Relaxed structures: Ir5Ni

In Ir5Ni, a fraction x of the Ni atoms was replaced by Co. Every composition used one cell of 12 atoms with 2 of these sites, and the atoms and the lattice relaxed.

Ir5Ni (P4/mmm), relaxed in optPBE-vdW (VASP):
{"group": "P4/mmm", "cell": {"a": 2.742, "c": 11.28}, "sites": [["Ir", "1d", 0.5, 0.5, 0.5], ["Ir", "2g", 0, 0, 0.3262], ["Ir", "2h", 0.5, 0.5, 0.156], ["Ni", "1a", 0, 0, 0]]}

Ir10CoNi (I4/mmm), spin-polarized, relaxed in PBEsol (our DFT code):
{"group": "I4/mmm", "cell": {"a": 3.808, "c": 22.313}, "sites": [["Co", "2a", 0, 0, 0], ["Ir", "4d", 0, 0.5, 0.25], ["Ir", "4e", 0, 0, 0.1637], ["Ir", "4e", 0, 0, 0.3368], ["Ir", "8g", 0, 0.5, 0.0784], ["Ni", "2b", 0, 0, 0.5]]}

Ir10CoNi (I4/mmm), spin-polarized, relaxed in optPBE-vdW (VASP):
{"group": "I4/mmm", "cell": {"a": 3.871, "c": 22.673}, "sites": [["Co", "2a", 0, 0, 0], ["Ir", "4d", 0, 0.5, 0.25], ["Ir", "4e", 0, 0, 0.1638], ["Ir", "4e", 0, 0, 0.3367], ["Ir", "8g", 0, 0.5, 0.0784], ["Ni", "2b", 0, 0, 0.5]]}

Ir10CoNi (I4/mmm), spin-polarized, relaxed in HSE06 (our DFT code) (doubtful):
{"group": "I4/mmm", "cell": {"a": 3.822, "c": 22.435}, "sites": [["Co", "2a", 0, 0, 0], ["Ir", "4d", 0, 0.5, 0.25], ["Ir", "4e", 0, 0, 0.164], ["Ir", "4e", 0, 0, 0.3354], ["Ir", "8g", 0, 0.5, 0.0806], ["Ni", "2b", 0, 0, 0.5]]}

Ir5Co (P4/mmm), spin-polarized, relaxed in optPBE-vdW (VASP):
{"group": "P4/mmm", "cell": {"a": 2.733, "c": 11.341}, "sites": [["Co", "1a", 0, 0, 0], ["Ir", "1d", 0.5, 0.5, 0.5], ["Ir", "2g", 0, 0, 0.3273], ["Ir", "2h", 0.5, 0.5, 0.1556]]}

Ir5Co (P4/mmm), spin-polarized, relaxed in HISS (our DFT code):
{"group": "P4/mmm", "cell": {"a": 2.696, "c": 11.357}, "sites": [["Co", "1a", 0, 0, 0], ["Ir", "1d", 0.5, 0.5, 0.5], ["Ir", "2g", 0, 0, 0.3308], ["Ir", "2h", 0.5, 0.5, 0.1686]]}
